Relaxed structures: Ti2CuAl3

Films of Ti2CuAl3 with (010) faces were cut to different thicknesses. Each has the bulk's composition, and bare surfaces. Indices refer to the conventional cell of the ordered crystal (Cm). The in-plane lattice was held at the bulk's, and all atoms relaxed.

The (010) surface of Ti2CuAl3 (Cm), 3.8 Å film, relaxed in PBE (Quantum ESPRESSO):
12
Lattice="8.8623 -0.0034 0 -1.5508 5.4139 0 0 0 14.9199" pbc="T T F"
Al 6.54 3.606 6.18
Al 4.367 0.102 6.375
Ti 7.396 1.077 6.408
Al 3.192 2.455 6.475
Ti 0.261 4.586 6.775
Cu 0.954 1.699 7.406
Cu 4.609 4.404 7.514
Ti 5.468 1.877 8.144
Al 6.848 5.16 8.445
Al 8.023 2.807 8.545
Ti 2.189 3.786 8.512
Al 2.884 0.901 8.74

The (010) surface of Ti2CuAl3 (Cm), 5.8 Å film, relaxed in PBE (Quantum ESPRESSO):
18
Lattice="8.8623 -0.0034 0 -1.5508 5.4139 0 0 0 16.8398" pbc="T T F"
Al 3.448 2.241 6.309
Al 3.201 5.144 6.417
Ti 7.115 1.26 6.492
Al 6.025 3.86 6.478
Ti 0.305 4.484 6.552
Cu 0.93 1.733 6.774
Al 8.802 0.083 8.42
Al 2.763 0.74 8.42
Ti 5.28 1.898 8.42
Al -0.776 2.86 8.42
Ti 2.174 3.548 8.42
Cu 4.736 4.829 8.42
Cu 0.93 1.733 10.066
Ti 7.115 1.26 10.347
Ti 0.305 4.484 10.288
Al 6.025 3.86 10.362
Al 3.201 5.144 10.423
Al 3.448 2.241 10.531

The (010) surface of Ti2CuAl3 (Cm), 7.7 Å film, relaxed in PBE (Quantum ESPRESSO):
24
Lattice="8.8623 -0.0034 0 -1.5508 5.4139 0 0 0 18.7597" pbc="T T F"
Ti 7.155 1.164 6.443
Al 3.445 2.345 6.379
Al 3.216 5.188 6.448
Al 6.024 3.795 6.509
Ti 0.284 4.507 6.526
Cu 0.949 1.757 6.732
Al 8.826 0.032 8.358
Ti 5.33 1.781 8.403
Al -0.731 2.766 8.376
Ti 2.043 3.682 8.416
Al 2.664 0.868 8.475
Cu 4.664 4.579 8.55
Cu 1.008 1.874 10.209
Ti 7.25 0.974 10.343
Al 6.32 3.573 10.285
Al 4.476 0.057 10.384
Al 3.619 2.74 10.402
Ti 0.123 4.489 10.356
Cu 4.605 4.462 12.027
Ti 5.491 1.798 12.234
Al 2.369 1.09 12.251
Al -0.44 2.483 12.311
Ti 1.948 3.872 12.317
Al 7.101 5.05 12.381
